Computed properties of RhIrAl4 (Cmmm)

This crystal was modelled from PtCuAl4 (Cmmm; itself made from Al2Cu by substitution) by replacing Pt by Rh, then replacing Cu by Ir.

Structure relaxed by PBEsol in the program GPAW. Relaxed separately: the machine-learned potential SevenNet-0, rSCAN (VASP) and BLYP (VASP).

Computing times, on virtual CPUs of a shared server
Method | k-points | One run
PBEsol (GPAW) | 8×8×9 | 3.1 min on 2 CPUs
BLYP (VASP) | 8×8×9 | not given
rSCAN (VASP) | 8×8×9 | not given
SevenNet-0 | n/a | under 1 s on 1 CPU
One run is the wall time to compute the 6-atom cell from scratch, at fixed geometry with those k-points, plus any analysis of its bands, orbitals and charges, which differs between methods.

The density of states is a broadened average over interpolated bands, and can be 20% or more from the value at the Fermi level itself.

The crystal is orthorhombic (Cmmm). Its primitive cell in fractional coordinates:
a, b, c = 5.086, 5.086, 4.246 Å; α, β, γ = 90°, 90°, 113.42°
Al 0.2496 0.2496 0.5
Al 0 0.5 0
Al 0.7504 0.7504 0.5
Al 0.5 0 0
Ir 0.5 0.5 0
Rh 0 0 0

Property | PBEsol | SevenNet-0 | rSCAN | BLYP
Formation energy (eV/atom) | −0.646 | −0.779 | −0.765 | −0.833
Volume per atom (Å³) | 16.79 | 17.02 | 16.78 | 17.73
Density of states at E_F (states/eV per atom) | 0.39 | n/a | 0.33 | 0.38

It has no band gap in PBEsol, and the states at the Fermi level are mainly Rh d and Ir d.

At 0 K, SevenNet-0 finds it unstable, with imaginary vibration at the zone centre (down to 30i cm⁻¹).